Relaxed structures: CaZnOS

In CaZnOS, every S atom was replaced by Se or Te. Each began in the structure of CaZnOS, and the atoms and the lattice relaxed within its symmetry.

CaZnOS (P63mc), relaxed in PBEsol+U (VASP):
{"group": "P6_3mc", "cell": {"a": 3.714, "c": 11.192}, "sites": [["Ca", "2b", "1/3", "2/3", 0.9996], ["O", "2a", 0, 0, 0.0624], ["S", "2b", "1/3", "2/3", 0.3096], ["Zn", "2a", 0, 0, 0.2287]]}

CaZnOS (P63mc), relaxed in PBEsol+D3 (SIESTA):
{"group": "P6_3mc", "cell": {"a": 3.715, "c": 11.191}, "sites": [["Ca", "2b", "1/3", "2/3", 0.999], ["O", "2a", 0, 0, 0.059], ["S", "2b", "1/3", "2/3", 0.314], ["Zn", "2a", 0, 0, 0.2284]]}

CaZnOSe (P63mc), relaxed in PBEsol (our DFT code):
{"group": "P6_3mc", "cell": {"a": 3.836, "c": 11.507}, "sites": [["Ca", "2b", "1/3", "2/3", 0.0076], ["O", "2a", 0, 0, 0.0582], ["Se", "2b", "1/3", "2/3", 0.3114], ["Zn", "2a", 0, 0, 0.2232]]}

CaZnOSe (P63mc), relaxed in r2SCAN (our DFT code):
{"group": "P6_3mc", "cell": {"a": 3.861, "c": 11.585}, "sites": [["Ca", "2b", "1/3", "2/3", 0.0071], ["O", "2a", 0, 0, 0.0593], ["Se", "2b", "1/3", "2/3", 0.3106], ["Zn", "2a", 0, 0, 0.2232]]}

CaZnOSe (P63mc), relaxed in TM (VASP):
{"group": "P6_3mc", "cell": {"a": 3.861, "c": 11.511}, "sites": [["Ca", "2b", "1/3", "2/3", 0.0068], ["O", "2a", 0, 0, 0.0577], ["Se", "2b", "1/3", "2/3", 0.3121], ["Zn", "2a", 0, 0, 0.2236]]}

CaZnOSe (P63mc), relaxed in PBEsol+D3 (SIESTA):
{"group": "P6_3mc", "cell": {"a": 3.826, "c": 11.454}, "sites": [["Ca", "2b", "1/3", "2/3", 0.0066], ["O", "2a", 0, 0, 0.0566], ["Se", "2b", "1/3", "2/3", 0.3148], ["Zn", "2a", 0, 0, 0.2222]]}

CaZnOTe (P63mc), relaxed in HSE06 (our DFT code):
{"group": "P6_3mc", "cell": {"a": 4.039, "c": 12.235}, "sites": [["Ca", "2b", "1/3", "2/3", 0.0185], ["O", "2a", 0, 0, 0.058], ["Te", "2b", "1/3", "2/3", 0.3102], ["Zn", "2a", 0, 0, 0.2137]]}

CaZnOTe (P63mc), relaxed in r2SCAN (our DFT code):
{"group": "P6_3mc", "cell": {"a": 4.039, "c": 12.115}, "sites": [["Ca", "2b", "1/3", "2/3", 0.019], ["O", "2a", 0, 0, 0.0572], ["Te", "2b", "1/3", "2/3", 0.31], ["Zn", "2a", 0, 0, 0.2141]]}

CaZnOTe (P63mc), relaxed in PBEsol+U (VASP):
{"group": "P6_3mc", "cell": {"a": 3.998, "c": 11.96}, "sites": [["Ca", "2b", "1/3", "2/3", 0.0184], ["O", "2a", 0, 0, 0.0577], ["Te", "2b", "1/3", "2/3", 0.3106], ["Zn", "2a", 0, 0, 0.2135]]}

CaZnOSe (P63mc), held on the lattice of CaZnOS, relaxed in HSE06 (our DFT code):
{"group": "P6_3mc", "cell": {"a": 3.755, "c": 11.434}, "sites": [["Ca", "2b", "1/3", "2/3", 0.0036], ["O", "2a", 0, 0, 0.0588], ["Se", "2b", "1/3", "2/3", 0.3148], ["Zn", "2a", 0, 0, 0.2231]]}

CaZnOSe (P63mc), held on the lattice of CaZnOS, relaxed in PBEsol (our DFT code):
{"group": "P6_3mc", "cell": {"a": 3.726, "c": 11.25}, "sites": [["Ca", "2b", "1/3", "2/3", 0.0041], ["O", "2a", 0, 0, 0.0571], ["Se", "2b", "1/3", "2/3", 0.3154], ["Zn", "2a", 0, 0, 0.2236]]}

CaZnOSe (P63mc), held on the lattice of CaZnOS, relaxed in r2SCAN (our DFT code):
{"group": "P6_3mc", "cell": {"a": 3.75, "c": 11.334}, "sites": [["Ca", "2b", "1/3", "2/3", 0.0038], ["O", "2a", 0, 0, 0.0584], ["Se", "2b", "1/3", "2/3", 0.3144], ["Zn", "2a", 0, 0, 0.2237]]}

CaZnOSe (P63mc), held on the lattice of CaZnOS, relaxed in TM (VASP):
{"group": "P6_3mc", "cell": {"a": 3.753, "c": 11.265}, "sites": [["Ca", "2b", "1/3", "2/3", 0.0034], ["O", "2a", 0, 0, 0.0569], ["Se", "2b", "1/3", "2/3", 0.3152], ["Zn", "2a", 0, 0, 0.2247]]}
